Relaxed structures: ScTiCN

Films of ScTiCN with (11-20) faces were cut to different thicknesses. Each has the bulk's composition, and bare surfaces. The in-plane lattice was held at the bulk's, and all atoms relaxed.

The (11-20) surface of ScTiCN (R3m), 4.7 Å film, relaxed in PBE (Quantum ESPRESSO):
12
Lattice="5.4576 0 0 -1.7837 5.1013 0 0 0 16.1201" pbc="T T F"
C 0.575 1.306 6.432
Sc 1.216 5.037 6.478
N 2.827 3.747 6.58
Ti 4.524 2.627 6.687
Ti 0.067 0.079 8.06
N 3.685 1.283 8.06
Sc 1.837 2.507 8.06
C 0.006 3.853 8.06
Ti 4.524 2.627 9.433
N 2.827 3.747 9.54
Sc 1.216 5.037 9.642
C 0.575 1.306 9.688

The (11-20) surface of ScTiCN (R3m), 6.2 Å film, relaxed in PBE (Quantum ESPRESSO):
16
Lattice="5.4576 0 0 -1.7837 5.1013 0 0 0 17.6801" pbc="T T F"
C 0.704 1.346 6.486
Sc 1.044 5.027 6.493
N 2.879 3.801 6.657
Ti 4.53 2.568 6.766
Ti 0.037 0.051 7.83
N 3.67 1.238 7.92
Sc 1.852 2.532 8.011
C -0.02 3.842 7.97
C 0.872 1.292 9.71
Sc 0.96 5.083 9.669
Ti -0.855 2.602 9.85
N 2.778 3.788 9.76
Ti 5.422 0.017 10.914
N 3.771 1.25 11.023
Sc 1.935 2.476 11.187
C -0.188 3.896 11.194

The (11-20) surface of ScTiCN (R3m), 7.8 Å film, relaxed in PBE (Quantum ESPRESSO):
20
Lattice="5.4576 0 0 -1.7837 5.1013 0 0 0 19.2401" pbc="T T F"
C 0.646 1.33 6.453
Sc 1.107 5.024 6.486
N 2.864 3.789 6.604
Ti 4.512 2.58 6.728
Ti 0.031 0.042 7.985
N 3.691 1.28 8.009
Sc 1.848 2.534 8.027
C -0.025 3.825 8.01
Sc 2.779 0.001 9.62
C 0.823 1.234 9.62
Ti -0.862 2.603 9.62
N 2.812 3.814 9.62
N 3.691 1.28 11.231
Sc 1.848 2.534 11.213
C -0.025 3.825 11.23
Ti 0.031 0.042 11.255
Ti 4.512 2.58 12.512
N 2.864 3.789 12.636
C 0.646 1.33 12.787
Sc 1.107 5.024 12.754

The (11-20) surface of ScTiCN (R3m), 9.4 Å film, relaxed in PBE (Quantum ESPRESSO):
24
Lattice="5.4576 0 0 -1.7837 5.1013 0 0 0 20.8002" pbc="T T F"
C 0.678 1.346 6.479
Sc 1.065 5.021 6.487
N 2.876 3.798 6.642
Ti 4.519 2.567 6.749
Ti 0.031 0.038 7.901
N 3.67 1.256 7.955
Sc 1.843 2.536 8.011
C -0.019 3.836 7.97
Sc 2.763 0.002 9.615
C 0.829 1.249 9.66
N 2.827 3.839 9.686
Ti -0.876 2.569 9.766
Ti 0.016 0.019 11.035
N 3.719 1.289 11.114
C -0.063 3.8 11.14
Sc 1.871 2.552 11.185
C 0.873 1.285 12.83
N 2.778 3.807 12.846
Sc 0.951 5.086 12.789
Ti -0.861 2.588 12.899
Ti 5.411 0.016 14.051
N 3.768 1.248 14.158
Sc 1.957 2.471 14.313
C -0.213 3.897 14.321
